Relaxed structures: Ga5Al3Se7S

Hydrostatic pressure was applied to Ga5Al3Se7S. The atoms and the lattice relaxed at each pressure.

Ga5Al3Se7S (P3m1), relaxed in HSE06+D3 (VASP):
{"group": "P3m1", "cell": {"a": 3.729, "c": 32.894}, "sites": [["Al", "1a", 0, 0, 0.9626], ["Al", "1b", "1/3", "2/3", 0.29], ["Al", "1c", "2/3", "1/3", 0.7102], ["Ga", "1a", 0, 0, 0.0385], ["Ga", "1a", 0, 0, 0.4666], ["Ga", "1a", 0, 0, 0.5412], ["Ga", "1b", "1/3", "2/3", 0.2141], ["Ga", "1c", "2/3", "1/3", 0.786], ["S", "1b", "1/3", "2/3", 0.5716], ["Se", "1a", 0, 0, 0.1785], ["Se", "1a", 0, 0, 0.3247], ["Se", "1a", 0, 0, 0.6756], ["Se", "1a", 0, 0, 0.8218], ["Se", "1b", "1/3", "2/3", 0.4312], ["Se", "1c", "2/3", "1/3", 0.0742], ["Se", "1c", "2/3", "1/3", 0.9281]]}

Ga5Al3Se7S (P3m1), at 0.5 GPa, relaxed in HSE06+D3 (VASP):
{"group": "P3m1", "cell": {"a": 3.718, "c": 32.331}, "sites": [["Al", "1a", 0, 0, 0.9621], ["Al", "1b", "1/3", "2/3", 0.2906], ["Al", "1c", "2/3", "1/3", 0.7094], ["Ga", "1a", 0, 0, 0.0391], ["Ga", "1a", 0, 0, 0.4661], ["Ga", "1a", 0, 0, 0.5418], ["Ga", "1b", "1/3", "2/3", 0.2136], ["Ga", "1c", "2/3", "1/3", 0.7865], ["S", "1b", "1/3", "2/3", 0.5728], ["Se", "1a", 0, 0, 0.1774], ["Se", "1a", 0, 0, 0.326], ["Se", "1a", 0, 0, 0.6742], ["Se", "1a", 0, 0, 0.8229], ["Se", "1b", "1/3", "2/3", 0.43], ["Se", "1c", "2/3", "1/3", 0.0755], ["Se", "1c", "2/3", "1/3", 0.9269]]}

Ga5Al3Se7S (P3m1), at 0.5 GPa, relaxed in rev-vdW-DF2 (VASP):
{"group": "P3m1", "cell": {"a": 3.745, "c": 31.807}, "sites": [["Al", "1a", 0, 0, 0.9614], ["Al", "1b", "1/3", "2/3", 0.2913], ["Al", "1c", "2/3", "1/3", 0.7085], ["Ga", "1a", 0, 0, 0.0397], ["Ga", "1a", 0, 0, 0.4658], ["Ga", "1a", 0, 0, 0.5428], ["Ga", "1b", "1/3", "2/3", 0.213], ["Ga", "1c", "2/3", "1/3", 0.7868], ["S", "1b", "1/3", "2/3", 0.575], ["Se", "1a", 0, 0, 0.1753], ["Se", "1a", 0, 0, 0.3282], ["Se", "1a", 0, 0, 0.6719], ["Se", "1a", 0, 0, 0.8248], ["Se", "1b", "1/3", "2/3", 0.4282], ["Se", "1c", "2/3", "1/3", 0.0777], ["Se", "1c", "2/3", "1/3", 0.9248]]}

Ga5Al3Se7S (P3m1), at 0.5 GPa, relaxed in r2SCAN+D3(BJ) (VASP):
{"group": "P3m1", "cell": {"a": 3.716, "c": 31.824}, "sites": [["Al", "1a", 0, 0, 0.9617], ["Al", "1b", "1/3", "2/3", 0.291], ["Al", "1c", "2/3", "1/3", 0.7089], ["Ga", "1a", 0, 0, 0.0395], ["Ga", "1a", 0, 0, 0.4659], ["Ga", "1a", 0, 0, 0.5422], ["Ga", "1b", "1/3", "2/3", 0.2132], ["Ga", "1c", "2/3", "1/3", 0.7868], ["S", "1b", "1/3", "2/3", 0.5737], ["Se", "1a", 0, 0, 0.1763], ["Se", "1a", 0, 0, 0.327], ["Se", "1a", 0, 0, 0.6732], ["Se", "1a", 0, 0, 0.8239], ["Se", "1b", "1/3", "2/3", 0.4292], ["Se", "1c", "2/3", "1/3", 0.0766], ["Se", "1c", "2/3", "1/3", 0.926]]}

Ga5Al3Se7S (P3m1), at 1 GPa, relaxed in HSE06+D3 (VASP):
{"group": "P3m1", "cell": {"a": 3.708, "c": 31.959}, "sites": [["Al", "1a", 0, 0, 0.9618], ["Al", "1b", "1/3", "2/3", 0.2909], ["Al", "1c", "2/3", "1/3", 0.7091], ["Ga", "1a", 0, 0, 0.0395], ["Ga", "1a", 0, 0, 0.4658], ["Ga", "1a", 0, 0, 0.5423], ["Ga", "1b", "1/3", "2/3", 0.2131], ["Ga", "1c", "2/3", "1/3", 0.7869], ["S", "1b", "1/3", "2/3", 0.5737], ["Se", "1a", 0, 0, 0.1764], ["Se", "1a", 0, 0, 0.3268], ["Se", "1a", 0, 0, 0.6734], ["Se", "1a", 0, 0, 0.8238], ["Se", "1b", "1/3", "2/3", 0.4292], ["Se", "1c", "2/3", "1/3", 0.0764], ["Se", "1c", "2/3", "1/3", 0.9261]]}

Ga5Al3Se7S (P3m1), at 1 GPa, relaxed in rev-vdW-DF2 (VASP):
{"group": "P3m1", "cell": {"a": 3.734, "c": 31.533}, "sites": [["Al", "1a", 0, 0, 0.9611], ["Al", "1b", "1/3", "2/3", 0.2916], ["Al", "1c", "2/3", "1/3", 0.7082], ["Ga", "1a", 0, 0, 0.0399], ["Ga", "1a", 0, 0, 0.4655], ["Ga", "1a", 0, 0, 0.543], ["Ga", "1b", "1/3", "2/3", 0.2128], ["Ga", "1c", "2/3", "1/3", 0.787], ["S", "1b", "1/3", "2/3", 0.5756], ["Se", "1a", 0, 0, 0.1746], ["Se", "1a", 0, 0, 0.3288], ["Se", "1a", 0, 0, 0.6713], ["Se", "1a", 0, 0, 0.8254], ["Se", "1b", "1/3", "2/3", 0.4276], ["Se", "1c", "2/3", "1/3", 0.0783], ["Se", "1c", "2/3", "1/3", 0.9241]]}

Ga5Al3Se7S (P3m1), at 1 GPa, relaxed in r2SCAN+D3(BJ) (VASP):
{"group": "P3m1", "cell": {"a": 3.707, "c": 31.539}, "sites": [["Al", "1a", 0, 0, 0.9614], ["Al", "1b", "1/3", "2/3", 0.2913], ["Al", "1c", "2/3", "1/3", 0.7087], ["Ga", "1a", 0, 0, 0.0398], ["Ga", "1a", 0, 0, 0.4656], ["Ga", "1a", 0, 0, 0.5424], ["Ga", "1b", "1/3", "2/3", 0.213], ["Ga", "1c", "2/3", "1/3", 0.7871], ["S", "1b", "1/3", "2/3", 0.5743], ["Se", "1a", 0, 0, 0.1757], ["Se", "1a", 0, 0, 0.3276], ["Se", "1a", 0, 0, 0.6726], ["Se", "1a", 0, 0, 0.8245], ["Se", "1b", "1/3", "2/3", 0.4285], ["Se", "1c", "2/3", "1/3", 0.0772], ["Se", "1c", "2/3", "1/3", 0.9253]]}

Ga5Al3Se7S (P3m1), at 1.5 GPa, relaxed in HSE06+D3 (VASP):
{"group": "P3m1", "cell": {"a": 3.697, "c": 31.614}, "sites": [["Al", "1a", 0, 0, 0.9613], ["Al", "1b", "1/3", "2/3", 0.2914], ["Al", "1c", "2/3", "1/3", 0.7086], ["Ga", "1a", 0, 0, 0.0398], ["Ga", "1a", 0, 0, 0.4655], ["Ga", "1a", 0, 0, 0.5426], ["Ga", "1b", "1/3", "2/3", 0.213], ["Ga", "1c", "2/3", "1/3", 0.787], ["S", "1b", "1/3", "2/3", 0.5744], ["Se", "1a", 0, 0, 0.1758], ["Se", "1a", 0, 0, 0.3278], ["Se", "1a", 0, 0, 0.6725], ["Se", "1a", 0, 0, 0.8244], ["Se", "1b", "1/3", "2/3", 0.4285], ["Se", "1c", "2/3", "1/3", 0.0771], ["Se", "1c", "2/3", "1/3", 0.9252]]}

Ga5Al3Se7S (P3m1), at 1.5 GPa, relaxed in rev-vdW-DF2 (VASP):
{"group": "P3m1", "cell": {"a": 3.723, "c": 31.298}, "sites": [["Al", "1a", 0, 0, 0.961], ["Al", "1b", "1/3", "2/3", 0.2918], ["Al", "1c", "2/3", "1/3", 0.708], ["Ga", "1a", 0, 0, 0.0403], ["Ga", "1a", 0, 0, 0.4652], ["Ga", "1a", 0, 0, 0.5431], ["Ga", "1b", "1/3", "2/3", 0.2126], ["Ga", "1c", "2/3", "1/3", 0.7872], ["S", "1b", "1/3", "2/3", 0.576], ["Se", "1a", 0, 0, 0.1741], ["Se", "1a", 0, 0, 0.3293], ["Se", "1a", 0, 0, 0.6708], ["Se", "1a", 0, 0, 0.826], ["Se", "1b", "1/3", "2/3", 0.4269], ["Se", "1c", "2/3", "1/3", 0.079], ["Se", "1c", "2/3", "1/3", 0.9237]]}

Ga5Al3Se7S (P3m1), at 1.5 GPa, relaxed in r2SCAN+D3(BJ) (VASP):
{"group": "P3m1", "cell": {"a": 3.697, "c": 31.315}, "sites": [["Al", "1a", 0, 0, 0.9612], ["Al", "1b", "1/3", "2/3", 0.2916], ["Al", "1c", "2/3", "1/3", 0.7083], ["Ga", "1a", 0, 0, 0.04], ["Ga", "1a", 0, 0, 0.4655], ["Ga", "1a", 0, 0, 0.5427], ["Ga", "1b", "1/3", "2/3", 0.2129], ["Ga", "1c", "2/3", "1/3", 0.7871], ["S", "1b", "1/3", "2/3", 0.5749], ["Se", "1a", 0, 0, 0.1753], ["Se", "1a", 0, 0, 0.3282], ["Se", "1a", 0, 0, 0.6719], ["Se", "1a", 0, 0, 0.8249], ["Se", "1b", "1/3", "2/3", 0.4281], ["Se", "1c", "2/3", "1/3", 0.0777], ["Se", "1c", "2/3", "1/3", 0.9248]]}

Ga5Al3Se7S (P3m1), at 2 GPa, relaxed in HSE06+D3 (VASP):
{"group": "P3m1", "cell": {"a": 3.688, "c": 31.372}, "sites": [["Al", "1a", 0, 0, 0.961], ["Al", "1b", "1/3", "2/3", 0.2919], ["Al", "1c", "2/3", "1/3", 0.7081], ["Ga", "1a", 0, 0, 0.0399], ["Ga", "1a", 0, 0, 0.4654], ["Ga", "1a", 0, 0, 0.543], ["Ga", "1b", "1/3", "2/3", 0.213], ["Ga", "1c", "2/3", "1/3", 0.7871], ["S", "1b", "1/3", "2/3", 0.575], ["Se", "1a", 0, 0, 0.1755], ["Se", "1a", 0, 0, 0.3285], ["Se", "1a", 0, 0, 0.6717], ["Se", "1a", 0, 0, 0.8247], ["Se", "1b", "1/3", "2/3", 0.4281], ["Se", "1c", "2/3", "1/3", 0.0776], ["Se", "1c", "2/3", "1/3", 0.9245]]}

Ga5Al3Se7S (P3m1), at 2 GPa, relaxed in rev-vdW-DF2 (VASP):
{"group": "P3m1", "cell": {"a": 3.713, "c": 31.098}, "sites": [["Al", "1a", 0, 0, 0.9609], ["Al", "1b", "1/3", "2/3", 0.292], ["Al", "1c", "2/3", "1/3", 0.7078], ["Ga", "1a", 0, 0, 0.0404], ["Ga", "1a", 0, 0, 0.4651], ["Ga", "1a", 0, 0, 0.5433], ["Ga", "1b", "1/3", "2/3", 0.2124], ["Ga", "1c", "2/3", "1/3", 0.7874], ["S", "1b", "1/3", "2/3", 0.5764], ["Se", "1a", 0, 0, 0.1737], ["Se", "1a", 0, 0, 0.3298], ["Se", "1a", 0, 0, 0.6703], ["Se", "1a", 0, 0, 0.8264], ["Se", "1b", "1/3", "2/3", 0.4265], ["Se", "1c", "2/3", "1/3", 0.0795], ["Se", "1c", "2/3", "1/3", 0.9233]]}

Ga5Al3Se7S (P3m1), at 2 GPa, relaxed in r2SCAN+D3(BJ) (VASP):
{"group": "P3m1", "cell": {"a": 3.688, "c": 31.112}, "sites": [["Al", "1a", 0, 0, 0.9609], ["Al", "1b", "1/3", "2/3", 0.2921], ["Al", "1c", "2/3", "1/3", 0.7078], ["Ga", "1a", 0, 0, 0.04], ["Ga", "1a", 0, 0, 0.4654], ["Ga", "1a", 0, 0, 0.543], ["Ga", "1b", "1/3", "2/3", 0.2131], ["Ga", "1c", "2/3", "1/3", 0.7869], ["S", "1b", "1/3", "2/3", 0.5754], ["Se", "1a", 0, 0, 0.1752], ["Se", "1a", 0, 0, 0.329], ["Se", "1a", 0, 0, 0.6711], ["Se", "1a", 0, 0, 0.825], ["Se", "1b", "1/3", "2/3", 0.4278], ["Se", "1c", "2/3", "1/3", 0.0781], ["Se", "1c", "2/3", "1/3", 0.9242]]}
